Relaxed structures: LaYO3

Films of LaYO3 with (001) faces were cut to different thicknesses. Each has the bulk's composition, and bare surfaces. The in-plane lattice was held at the bulk's, and all atoms relaxed.

LaYO3 (Pnma), relaxed in HSE06:
{"group": "Pnma", "cell": {"a": 6.068, "b": 8.531, "c": 5.864}, "sites": [["La", "4c", 0.0486, 0.25, 0.4833], ["O", "4c", 0.0608, 0.75, 0.1307], ["O", "8d", 0.1948, 0.5702, 0.6933], ["Y", "4a", 0, 0, 0]]}

LaYO3 (Pnma), relaxed in r2SCAN+D3(BJ)-ATM:
{"group": "Pnma", "cell": {"a": 6.079, "b": 8.5, "c": 5.874}, "sites": [["La", "4c", 0.0494, 0.25, 0.4845], ["O", "4c", 0.0592, 0.75, 0.1294], ["O", "8d", 0.1935, 0.5687, 0.6917], ["Y", "4a", 0, 0, 0]]}

The (001) surface of LaYO3 (Pnma), 5.8 Å film, relaxed in HSE06:
20
Lattice="6.0679 0 0 0 8.5317 0 0 0 18.1864" pbc="T T F"
O 0.945 4.572 6.869
O 0.945 8.226 6.869
O 2.748 2.133 7.034
Y 2.953 0.074 7.635
Y 2.953 4.192 7.635
La 0.404 2.133 7.732
La 0.002 6.399 7.675
O 3.564 6.399 8.049
O 4.879 0.615 8.765
O 4.879 3.651 8.765
O 1.845 0.615 9.421
O 1.845 3.651 9.421
O 0.53 6.399 10.138
La 3.438 2.133 10.455
La 3.036 6.399 10.512
Y 5.987 0.074 10.552
Y 5.987 4.192 10.552
O 5.782 2.133 11.152
O 3.979 4.572 11.317
O 3.979 8.226 11.317

The (001) surface of LaYO3 (Pnma), 5.8 Å film, relaxed in PBEsol:
20
Lattice="6.0426 0 0 0 8.472 0 0 0 18.1864" pbc="T T F"
O 0.928 4.527 6.883
O 0.928 8.181 6.883
O 2.747 2.118 7.025
Y 2.945 0.071 7.632
Y 2.945 4.165 7.632
La 0.405 2.118 7.734
La 6.041 6.354 7.702
O 3.553 6.354 8.048
O 4.861 0.61 8.775
O 4.861 3.626 8.775
O 1.839 0.61 9.411
O 1.839 3.626 9.411
O 0.531 6.354 10.138
La 3.426 2.118 10.452
La 3.02 6.354 10.484
Y 5.966 0.071 10.555
Y 5.966 4.165 10.555
O 5.768 2.118 11.162
O 3.95 4.527 11.304
O 3.95 8.181 11.304

The (001) surface of LaYO3 (Pnma), 5.8 Å film, relaxed in r2SCAN:
20
Lattice="6.0892 0 0 0 8.5264 0 0 0 18.1864" pbc="T T F"
O 0.943 4.559 6.861
O 0.943 8.23 6.861
O 2.769 2.132 7.024
Y 2.967 0.07 7.629
Y 2.967 4.193 7.629
La 0.399 2.132 7.713
La 6.089 6.395 7.676
O 3.567 6.395 8.039
O 4.902 0.602 8.763
O 4.902 3.661 8.763
O 1.857 0.602 9.424
O 1.857 3.661 9.424
O 0.522 6.395 10.148
La 3.444 2.132 10.474
La 3.044 6.395 10.511
Y 6.011 0.07 10.558
Y 6.011 4.193 10.558
O 5.814 2.132 11.162
O 3.987 4.559 11.326
O 3.987 8.23 11.326

The (001) surface of LaYO3 (Pnma), 5.8 Å film, relaxed in r2SCAN+D3(BJ)-ATM:
20
Lattice="6.0792 0 0 0 8.4998 0 0 0 18.1864" pbc="T T F"
O 0.937 4.541 6.858
O 0.937 8.209 6.858
O 2.775 2.125 7.015
Y 2.964 0.07 7.624
Y 2.964 4.18 7.624
La 0.395 2.125 7.709
La 6.078 6.375 7.681
O 3.562 6.375 8.033
O 4.892 0.598 8.767
O 4.892 3.652 8.767
O 1.853 0.598 9.419
O 1.853 3.652 9.419
O 0.523 6.375 10.153
La 3.434 2.125 10.477
La 3.038 6.375 10.506
Y 6.003 0.07 10.562
Y 6.003 4.18 10.562
O 5.815 2.125 11.172
O 3.976 4.541 11.329
O 3.976 8.209 11.329

The (001) surface of LaYO3 (Pnma), 8.8 Å film, relaxed in HSE06:
30
Lattice="6.0679 0 0 0 8.5317 0 0 0 21.1071" pbc="T T F"
O 0.817 4.438 6.837
O 0.817 8.36 6.837
O 2.696 2.133 7.088
La 5.923 6.399 7.497
Y 2.868 0.023 7.584
La 0.308 2.133 7.618
Y 2.868 4.243 7.584
O 3.543 6.399 7.57
O 4.751 0.645 8.82
O 4.751 3.62 8.82
O 1.864 0.552 9.439
O 1.864 3.714 9.439
O 0.381 6.399 9.774
La 3.422 2.133 10.212
Y 0 0 10.554
Y 0 4.266 10.554
La 2.646 6.399 10.895
O 5.687 2.133 11.333
O 4.204 4.818 11.668
O 4.204 7.98 11.668
O 1.317 4.911 12.287
O 1.317 7.886 12.287
O 2.525 2.133 13.537
Y 3.2 4.289 13.524
La 5.76 6.399 13.489
Y 3.2 8.509 13.524
La 0.145 2.133 13.61
O 3.372 6.399 14.019
O 5.251 0.172 14.27
O 5.251 4.094 14.27

The (001) surface of LaYO3 (Pnma), 8.8 Å film, relaxed in PBEsol:
30
Lattice="6.0426 0 0 0 8.472 0 0 0 21.1071" pbc="T T F"
O 0.792 4.396 6.867
O 0.792 8.312 6.867
O 2.684 2.118 7.073
La 5.882 6.354 7.52
Y 2.851 0.028 7.597
La 0.295 2.118 7.644
Y 2.851 4.208 7.597
O 3.512 6.354 7.605
O 4.715 0.641 8.841
O 4.715 3.595 8.841
O 1.849 0.561 9.441
O 1.849 3.674 9.441
O 0.379 6.354 9.779
La 3.398 2.118 10.249
Y 0 0 10.554
Y 0 4.236 10.554
La 2.644 6.354 10.858
O 5.664 2.118 11.328
O 4.193 4.797 11.666
O 4.193 7.91 11.666
O 1.328 4.877 12.266
O 1.328 7.831 12.266
O 2.53 2.118 13.502
Y 3.191 4.264 13.51
La 5.747 6.354 13.463
Y 3.191 8.444 13.51
La 0.161 2.118 13.587
O 3.359 6.354 14.034
O 5.251 0.16 14.24
O 5.251 4.076 14.24

The (001) surface of LaYO3 (Pnma), 8.8 Å film, relaxed in r2SCAN:
30
Lattice="6.0892 0 0 0 8.5264 0 0 0 21.1071" pbc="T T F"
O 0.803 4.432 6.839
O 0.803 8.357 6.839
O 2.701 2.132 7.063
La 5.924 6.395 7.502
Y 2.871 0.03 7.59
La 0.28 2.132 7.603
Y 2.871 4.233 7.59
O 3.522 6.395 7.634
O 4.761 0.642 8.821
O 4.761 3.621 8.821
O 1.875 0.546 9.451
O 1.875 3.717 9.451
O 0.371 6.395 9.777
La 3.421 2.132 10.264
Y 0 0 10.554
Y 0 4.263 10.554
La 2.668 6.395 10.843
O 5.718 2.132 11.33
O 4.214 4.81 11.656
O 4.214 7.98 11.656
O 1.328 4.905 12.286
O 1.328 7.884 12.286
O 2.567 2.132 13.474
Y 3.218 4.294 13.517
La 5.809 6.395 13.504
Y 3.218 8.496 13.517
La 0.165 2.132 13.606
O 3.388 6.395 14.044
O 5.286 0.169 14.268
O 5.286 4.094 14.268

The (001) surface of LaYO3 (Pnma), 8.8 Å film, relaxed in r2SCAN+D3(BJ)-ATM:
30
Lattice="6.0792 0 0 0 8.4998 0 0 0 21.1071" pbc="T T F"
O 0.793 4.418 6.847
O 0.793 8.332 6.847
O 2.698 2.125 7.049
La 5.905 6.375 7.512
Y 2.863 0.036 7.598
La 0.267 2.125 7.609
Y 2.863 4.214 7.598
O 3.5 6.375 7.679
O 4.747 0.64 8.83
O 4.747 3.61 8.83
O 1.871 0.549 9.455
O 1.871 3.701 9.455
O 0.369 6.375 9.778
La 3.408 2.125 10.293
Y 0 0 10.554
Y 0 4.25 10.554
La 2.671 6.375 10.814
O 5.71 2.125 11.329
O 4.209 4.799 11.652
O 4.209 7.951 11.652
O 1.332 4.89 12.277
O 1.332 7.86 12.277
O 2.579 2.125 13.428
Y 3.216 4.286 13.509
La 5.812 6.375 13.498
Y 3.216 8.464 13.509
La 0.175 2.125 13.595
O 3.381 6.375 14.058
O 5.286 0.168 14.26
O 5.286 4.082 14.26

The (001) surface of LaYO3 (Pnma), 11.7 Å film, relaxed in HSE06:
40
Lattice="6.0679 0 0 0 8.5317 0 0 0 24.0278" pbc="T T F"
O 0.853 4.44 6.851
O 0.853 8.357 6.851
O 2.585 2.133 7.233
La 0.209 2.133 7.429
La 5.929 6.399 7.522
Y 2.884 0.022 7.693
Y 2.884 4.244 7.693
O 3.535 6.399 7.722
O 4.845 0.645 8.766
O 4.845 3.621 8.766
O 2.067 0.334 9.633
O 2.067 3.932 9.633
O 0.386 6.399 9.747
La 3.432 2.133 10.385
Y 0.038 0.022 10.523
Y 0.038 4.244 10.523
La 2.707 6.399 10.761
O 5.788 2.133 11.297
O 4.334 4.951 11.737
O 4.334 7.847 11.737
O 1.3 4.951 12.291
O 1.3 7.847 12.291
O 2.754 2.133 12.731
La 5.741 6.399 13.267
Y 3.072 0.022 13.505
Y 3.072 4.244 13.505
La 0.398 2.133 13.642
O 3.42 6.399 14.281
O 5.101 0.334 14.395
O 5.101 3.932 14.395
O 1.811 0.645 15.262
O 1.811 3.621 15.262
Y 5.918 0.022 16.335
Y 5.918 4.244 16.335
O 0.501 6.399 16.306
La 2.895 6.399 16.506
La 3.243 2.133 16.599
O 5.619 2.133 16.795
O 3.887 4.44 17.176
O 3.887 8.357 17.176

The (001) surface of LaYO3 (Pnma), 11.7 Å film, relaxed in PBEsol:
40
Lattice="6.0426 0 0 0 8.472 0 0 0 24.0278" pbc="T T F"
O 0.838 4.404 6.882
O 0.838 8.303 6.882
O 2.571 2.118 7.258
La 0.196 2.118 7.448
La 5.891 6.354 7.557
Y 2.868 0.019 7.715
Y 2.868 4.217 7.715
O 3.511 6.354 7.779
O 4.824 0.641 8.783
O 4.824 3.595 8.783
O 2.071 0.318 9.656
O 2.071 3.918 9.656
O 0.387 6.354 9.763
La 3.426 2.118 10.394
Y 0.041 0.021 10.536
Y 0.041 4.215 10.536
La 2.708 6.354 10.746
O 5.768 2.118 11.306
O 4.32 4.917 11.737
O 4.32 7.791 11.737
O 1.299 4.917 12.291
O 1.299 7.791 12.291
O 2.747 2.118 12.722
La 5.729 6.354 13.282
Y 3.062 0.021 13.492
Y 3.062 4.215 13.492
La 0.405 2.118 13.634
O 3.408 6.354 14.265
O 5.092 0.318 14.372
O 5.092 3.918 14.372
O 1.803 0.641 15.245
O 1.803 3.595 15.245
O 0.49 6.354 16.249
Y 5.889 0.019 16.312
Y 5.889 4.217 16.312
La 2.87 6.354 16.471
La 3.218 2.118 16.58
O 5.593 2.118 16.77
O 3.86 4.404 17.145
O 3.86 8.303 17.145

The (001) surface of LaYO3 (Pnma), 11.7 Å film, relaxed in r2SCAN:
40
Lattice="6.0892 0 0 0 8.5264 0 0 0 24.0278" pbc="T T F"
O 0.854 4.443 6.844
O 0.854 8.346 6.844
O 2.611 2.132 7.202
La 0.209 2.132 7.433
La 5.941 6.395 7.531
Y 2.895 0.025 7.682
Y 2.895 4.238 7.682
O 3.521 6.395 7.81
O 4.864 0.634 8.759
O 4.864 3.629 8.759
O 2.067 0.345 9.62
O 2.067 3.918 9.62
O 0.39 6.395 9.755
La 3.449 2.132 10.392
Y 0.04 0.019 10.528
Y 0.04 4.244 10.528
La 2.743 6.395 10.718
O 5.817 2.132 11.297
O 4.341 4.936 11.726
O 4.341 7.853 11.726
O 1.297 4.936 12.302
O 1.297 7.853 12.302
O 2.772 2.132 12.731
La 5.788 6.395 13.309
Y 3.085 0.019 13.5
Y 3.085 4.244 13.5
La 0.404 2.132 13.636
O 3.435 6.395 14.273
O 5.111 0.345 14.408
O 5.111 3.918 14.408
O 1.82 0.634 15.269
O 1.82 3.629 15.269
O 0.476 6.395 16.218
Y 5.939 0.025 16.346
Y 5.939 4.238 16.346
La 2.896 6.395 16.497
La 3.254 2.132 16.595
O 5.656 2.132 16.826
O 3.898 4.443 17.184
O 3.898 8.346 17.184

The (001) surface of LaYO3 (Pnma), 11.7 Å film, relaxed in r2SCAN+D3(BJ)-ATM:
40
Lattice="6.0792 0 0 0 8.4998 0 0 0 24.0278" pbc="T T F"
O 0.851 4.431 6.847
O 0.851 8.319 6.847
O 2.618 2.125 7.19
La 0.208 2.125 7.443
La 5.928 6.375 7.544
Y 2.891 0.026 7.684
Y 2.891 4.224 7.684
O 3.509 6.375 7.842
O 4.856 0.628 8.764
O 4.856 3.622 8.764
O 2.059 0.351 9.618
O 2.059 3.899 9.618
O 0.391 6.375 9.763
La 3.444 2.125 10.399
Y 0.041 0.018 10.533
Y 0.041 4.232 10.533
La 2.746 6.375 10.709
O 5.809 2.125 11.299
O 4.332 4.916 11.724
O 4.332 7.833 11.724
O 1.292 4.916 12.304
O 1.292 7.833 12.304
O 2.769 2.125 12.729
La 5.786 6.375 13.319
Y 3.08 0.018 13.495
Y 3.08 4.232 13.495
La 0.404 2.125 13.629
O 3.43 6.375 14.264
O 5.099 0.351 14.41
O 5.099 3.899 14.41
O 1.817 0.628 15.264
O 1.817 3.622 15.264
O 0.469 6.375 16.186
Y 5.931 0.026 16.344
Y 5.931 4.224 16.344
La 2.889 6.375 16.484
La 3.248 2.125 16.585
O 5.657 2.125 16.837
O 3.89 4.431 17.181
O 3.89 8.319 17.181
